Relaxed structures: TlBiS2

Hydrostatic pressure was applied to TlBiS2. The atoms and the lattice relaxed at each pressure.

TlBiS2 (R-3m), relaxed in SCAN (VASP):
{"group": "R-3m", "cell": {"a": 4.114, "c": 22.089}, "sites": [["Bi", "3b", 0, 0, 0.5], ["S", "6c", 0, 0, 0.2377], ["Tl", "3a", 0, 0, 0]]}

TlBiS2 (R-3m), relaxed in rev-vdW-DF2 (CP2K):
{"group": "R-3m", "cell": {"a": 4.161, "c": 22.092}, "sites": [["Bi", "3b", 0, 0, 0.5], ["S", "6c", 0, 0, 0.2386], ["Tl", "3a", 0, 0, 0]]}

TlBiS2 (R-3m), at 0.5 GPa, relaxed in r2SCAN (our DFT code):
{"group": "R-3m", "cell": {"a": 4.109, "c": 22.167}, "sites": [["Bi", "3b", 0, 0, 0.5], ["S", "6c", 0, 0, 0.2373], ["Tl", "3a", 0, 0, 0]]}

TlBiS2 (R-3m), at 0.5 GPa, relaxed in PBEsol (our DFT code):
{"group": "R-3m", "cell": {"a": 4.073, "c": 21.591}, "sites": [["Bi", "3b", 0, 0, 0.5], ["S", "6c", 0, 0, 0.2391], ["Tl", "3a", 0, 0, 0]]}

TlBiS2 (R-3m), at 0.5 GPa, relaxed in LDA (VASP):
{"group": "R-3m", "cell": {"a": 4.049, "c": 21.186}, "sites": [["Bi", "3b", 0, 0, 0.5], ["S", "6c", 0, 0, 0.2405], ["Tl", "3a", 0, 0, 0]]}

TlBiS2 (R-3m), at 0.5 GPa, relaxed in SCAN (VASP):
{"group": "R-3m", "cell": {"a": 4.102, "c": 21.986}, "sites": [["Bi", "3b", 0, 0, 0.5], ["S", "6c", 0, 0, 0.238], ["Tl", "3a", 0, 0, 0]]}

TlBiS2 (R-3m), at 0.5 GPa, relaxed in rev-vdW-DF2 (CP2K):
{"group": "R-3m", "cell": {"a": 4.147, "c": 21.991}, "sites": [["Bi", "3b", 0, 0, 0.5], ["S", "6c", 0, 0, 0.2389], ["Tl", "3a", 0, 0, 0]]}

TlBiS2 (R-3m), at 1 GPa, relaxed in r2SCAN (our DFT code):
{"group": "R-3m", "cell": {"a": 4.096, "c": 22.074}, "sites": [["Bi", "3b", 0, 0, 0.5], ["S", "6c", 0, 0, 0.2376], ["Tl", "3a", 0, 0, 0]]}

TlBiS2 (R-3m), at 1 GPa, relaxed in PBEsol (our DFT code):
{"group": "R-3m", "cell": {"a": 4.062, "c": 21.498}, "sites": [["Bi", "3b", 0, 0, 0.5], ["S", "6c", 0, 0, 0.2395], ["Tl", "3a", 0, 0, 0]]}

TlBiS2 (R-3m), at 1 GPa, relaxed in LDA (VASP):
{"group": "R-3m", "cell": {"a": 4.038, "c": 21.103}, "sites": [["Bi", "3b", 0, 0, 0.5], ["S", "6c", 0, 0, 0.2408], ["Tl", "3a", 0, 0, 0]]}

TlBiS2 (R-3m), at 1 GPa, relaxed in SCAN (VASP):
{"group": "R-3m", "cell": {"a": 4.091, "c": 21.894}, "sites": [["Bi", "3b", 0, 0, 0.5], ["S", "6c", 0, 0, 0.2383], ["Tl", "3a", 0, 0, 0]]}

TlBiS2 (R-3m), at 1 GPa, relaxed in rev-vdW-DF2 (CP2K):
{"group": "R-3m", "cell": {"a": 4.135, "c": 21.884}, "sites": [["Bi", "3b", 0, 0, 0.5], ["S", "6c", 0, 0, 0.2393], ["Tl", "3a", 0, 0, 0]]}

TlBiS2 (R-3m), at 2 GPa, relaxed in r2SCAN (our DFT code):
{"group": "R-3m", "cell": {"a": 4.073, "c": 21.901}, "sites": [["Bi", "3b", 0, 0, 0.5], ["S", "6c", 0, 0, 0.2382], ["Tl", "3a", 0, 0, 0]]}

TlBiS2 (R-3m), at 2 GPa, relaxed in LDA (VASP):
{"group": "R-3m", "cell": {"a": 4.019, "c": 20.951}, "sites": [["Bi", "3b", 0, 0, 0.5], ["S", "6c", 0, 0, 0.2413], ["Tl", "3a", 0, 0, 0]]}

TlBiS2 (R-3m), at 2 GPa, relaxed in SCAN (VASP):
{"group": "R-3m", "cell": {"a": 4.069, "c": 21.732}, "sites": [["Bi", "3b", 0, 0, 0.5], ["S", "6c", 0, 0, 0.2387], ["Tl", "3a", 0, 0, 0]]}

TlBiS2 (R-3m), at 2 GPa, relaxed in rev-vdW-DF2 (CP2K):
{"group": "R-3m", "cell": {"a": 4.11, "c": 21.704}, "sites": [["Bi", "3b", 0, 0, 0.5], ["S", "6c", 0, 0, 0.2399], ["Tl", "3a", 0, 0, 0]]}
